Computed properties of CaCoCu2O4 (P4/mmm)

This crystal was modelled from SrCu3O4 (P4/mmm) by replacing 33.3% of the Cu by Co in an ordered pattern, then replacing Sr by Ca.

The geometry is from PBEsol (our DFT code, 420 eV cutoff) under symmetry constraints. Single-point runs followed with mTASK (VASP). Values from the machine-learned potential CHGNet 0.3.0 and r2SCAN (our DFT code) follow a separate relaxation.

Computing times, on virtual CPUs of a shared AMD EPYC server
Method | k-points | One run
PBEsol (our DFT code) | 7×7×11 | 41 s on 1 CPU
r2SCAN (our DFT code) | 7×7×11 | 38 s on 1 CPU
mTASK (VASP) | 7×7×11 | not given
HSE06 (our DFT code) | 6×6×9 | 73 s on 8 CPUs
CHGNet 0.3.0 | n/a | under 1 s on 1 CPU
One run is the wall time to compute the 8-atom cell from scratch, at fixed geometry with those k-points, plus any analysis of its bands, orbitals and charges, which differs between methods.

PBEsol often misses the gap of magnetic compounds like this one. mTASK is a more strongly nonlocal form of the meta-GGA TASK, made for the gaps of low-dimensional materials. The density of states is a broadened average over interpolated bands, and can be 20% or more from the value at the Fermi level itself. Bulk CaCoCu2O4 was computed with parallel spins. At its relaxed geometry under PBEsol, the lower of two antiparallel starts ends within 15 meV per magnetic atom, so the true order is left open.

The crystal is tetragonal, P4/mmm (No. 123), with a = 5.405 Å, c = 3.177 Å. Its sites are O 4k (0.255, 0.255, 1/2); Co 1d (1/2, 1/2, 1/2); Cu 2e (0, 1/2, 1/2); Ca 1a (0, 0, 0).

Property | Method and value
Formation energy (eV/atom) | PBEsol gives −1.191
Spin moment per atom (μB) | PBEsol gives 0.19, r2SCAN gives 0.33, mTASK gives 0.39
Volume per atom (Å³) | PBEsol gives 11.60, CHGNet 0.3.0 gives 12.49
Bulk modulus (GPa) | PBEsol gives 102
Density of states at E_F (states/eV per atom) | PBEsol gives 0.71, r2SCAN gives 0.26, mTASK gives 0.37
Shear modulus (GPa) | PBEsol gives 39

It has no band gap in PBEsol, and the states at the Fermi level are mainly Co d and O p. The hybrid HSE06 in our DFT code disagrees on the spin moment per atom, giving 0.62 μB. PBEsol+DMFT in the program w2dynamics has no result, as it moved more charge than its fixed density allows.

At 0 K, PBEsol finds no imaginary vibration at the zone centre, though CHGNet 0.3.0 finds it unstable, with imaginary vibration at the zone centre (down to 116i cm⁻¹).